Relaxed structures: NbTaMo2

One point defect at a time was put into strained NbTaMo2: Nb vacancy; Mo-on-Ta antisite. The perfect cell has 32 atoms. Its lattice was held, and the atoms relaxed.

NbTaMo2 (I4/mmm), under -3% of biaxial strain in the (001) plane, relaxed in PBEsol (Quantum ESPRESSO):
{"group": "I4/mmm", "cell": {"a": 4.379, "c": 6.556}, "sites": [["Mo", "4d", 0, 0.5, 0.25], ["Nb", "2b", 0, 0, 0.5], ["Ta", "2a", 0, 0, 0]]}

A neutral Nb vacancy in NbTaMo2 (I4/mmm), under -3% of biaxial strain in the (001) plane, 32-atom cell, relaxed in PBEsol (Quantum ESPRESSO):
{"group": "I4/mmm", "cell": {"a": 8.759, "c": 13.111}, "sites": [["Mo", "16n", 0, 0.2436, 0.376], ["Mo", "16n", 0, 0.2529, 0.1248], ["Nb", "2a", 0, 0, 0], ["Nb", "4c", 0, 0.5, 0], ["Nb", "8f", 0.25, 0.25, 0.25], ["Ta", "4d", 0, 0.5, 0.25], ["Ta", "4e", 0, 0, 0.2456], ["Ta", "8h", 0.2478, 0.2478, 0.5]]}

A neutral Mo-on-Ta antisite in NbTaMo2 (I4/mmm), under -3% of biaxial strain in the (001) plane, 32-atom cell, relaxed in PBEsol (Quantum ESPRESSO):
{"group": "I4/mmm", "cell": {"a": 8.759, "c": 13.111}, "sites": [["Mo", "2a", 0, 0, 0], ["Mo", "16n", 0, 0.2481, 0.1238], ["Mo", "16n", 0, 0.2506, 0.3747], ["Nb", "4d", 0, 0.5, 0.25], ["Nb", "4e", 0, 0, 0.2502], ["Nb", "8h", 0.25, 0.25, 0], ["Ta", "2b", 0, 0, 0.5], ["Ta", "4c", 0, 0.5, 0], ["Ta", "8f", 0.25, 0.25, 0.25]]}
